Relaxed structures: ErAuPb

In ErAuPb, one Pb atom in 8 was replaced by Al or Cd. All runs used one cell of 24 atoms, in which the atoms and the lattice relaxed.

ErAuPb (F-43m), spin-polarized, relaxed in PBEsol (our DFT code):
{"group": "F-43m", "cell": {"a": 6.778}, "sites": [["Au", "4d", 0.25, 0.25, 0.75], ["Er", "4a", 0, 0, 0], ["Pb", "4b", 0, 0, 0.5]]}

ErAuPb (F-43m), spin-polarized, relaxed in r2SCAN (VASP):
{"group": "F-43m", "cell": {"a": 6.789}, "sites": [["Au", "4d", 0.25, 0.25, 0.75], ["Er", "4a", 0, 0, 0], ["Pb", "4b", 0, 0, 0.5]]}

Al substituting for Pb in ErAuPb (F-43m), 1 in 8, spin-polarized, relaxed in PBEsol (our DFT code):
{"group": "F-43m", "cell": {"a": 13.488}, "sites": [["Al", "4d", 0.25, 0.25, 0.75], ["Au", "16e", 0.1246, 0.1246, 0.1246], ["Au", "16e", 0.1323, 0.1323, 0.6323], ["Er", "4a", 0, 0, 0], ["Er", "4b", 0, 0, 0.5], ["Er", "24g", 0.0003, 0.25, 0.25], ["Pb", "4c", 0.25, 0.25, 0.25], ["Pb", "24f", 0, 0, 0.2517]]}
